Relaxed structures: Al2O3

In Al2O3, one Al atom in 12 (6-fold site) was replaced by Ga or Hg. All runs used one cell of 30 atoms, in which the atoms and the lattice relaxed.

Ga substituting for Al (6-fold site) in Al2O3 (C2/m), 1 in 12, relaxed in PBE (VASP):
30
Lattice="-1.378 -2.9564 5.5171 -4.6134 -1.4782 -5.5262 5.9911 -4.4343 0.0093" pbc="T T T"
O 0.904 -4.437 -4.119
Al -3.162 -2.968 -3.767
O -1.304 -2.959 -3.13
O 2.683 -5.965 -2.361
O -3.317 -4.433 -2.393
Al -1.449 -4.432 -1.752
Al -1.455 -1.485 -1.744
O 0.416 -7.392 -1.4
O 0.423 -4.427 -1.44
Al -4.641 -4.445 -1.154
Al 1.349 -5.907 -1.139
Al 1.353 -2.952 -1.116
O -1.749 -5.9 -0.607
O 4.217 -4.44 -0.602
O -1.75 -2.963 -0.595
O 1.787 -5.847 0.577
O -4.2 -4.501 0.561
O 1.753 -2.957 0.611
Al -1.38 -5.9 1.124
Al 4.604 -4.446 1.127
Al -1.337 -2.958 1.129
O -0.413 -4.441 1.426
O -0.418 -1.47 1.425
Ga 1.453 -7.391 1.719
Al 1.453 -4.422 1.766
O 3.312 -4.433 2.397
O -2.63 -2.955 2.407
O 1.306 -5.861 3.168
Al 3.16 -5.908 3.787
O -0.972 -4.44 4.096

Hg substituting for Al (6-fold site) in Al2O3 (C2/m), 1 in 12, spin-polarized, relaxed in PBE (VASP):
30
Lattice="-1.3976 -2.9887 5.5718 -4.6317 -1.5372 -5.5923 6.0212 -4.5149 -0.0218" pbc="T T T"
O 0.686 -4.548 -4.255
Al -3.181 -3.093 -3.823
O -1.323 -3.041 -3.152
O -3.341 -4.521 -2.449
O -3.316 -1.71 -2.347
Al -1.427 -4.505 -1.805
Al -1.462 -1.543 -1.753
O 0.467 -4.487 -1.539
O 0.445 -7.555 -1.379
Al 1.329 -6.006 -1.205
Al -4.667 -4.587 -1.206
Al 1.352 -2.989 -1.112
O -1.655 -5.965 -0.66
O 4.222 -4.541 -0.677
O -1.715 -3.038 -0.597
O -4.099 -4.874 0.435
O 1.856 -5.739 0.48
O 1.702 -3.04 0.633
Al -1.478 -5.96 1.098
Al 4.529 -4.564 1.075
Al -1.29 -3.013 1.128
O -0.439 -4.543 1.443
O -0.446 -1.47 1.43
Hg 1.412 -7.535 1.63
Al 1.438 -4.475 1.831
O 3.32 -4.513 2.417
O -2.541 -2.991 2.472
O 1.327 -5.774 3.313
Al 3.172 -5.963 3.843
O -1.019 -4.515 4.116
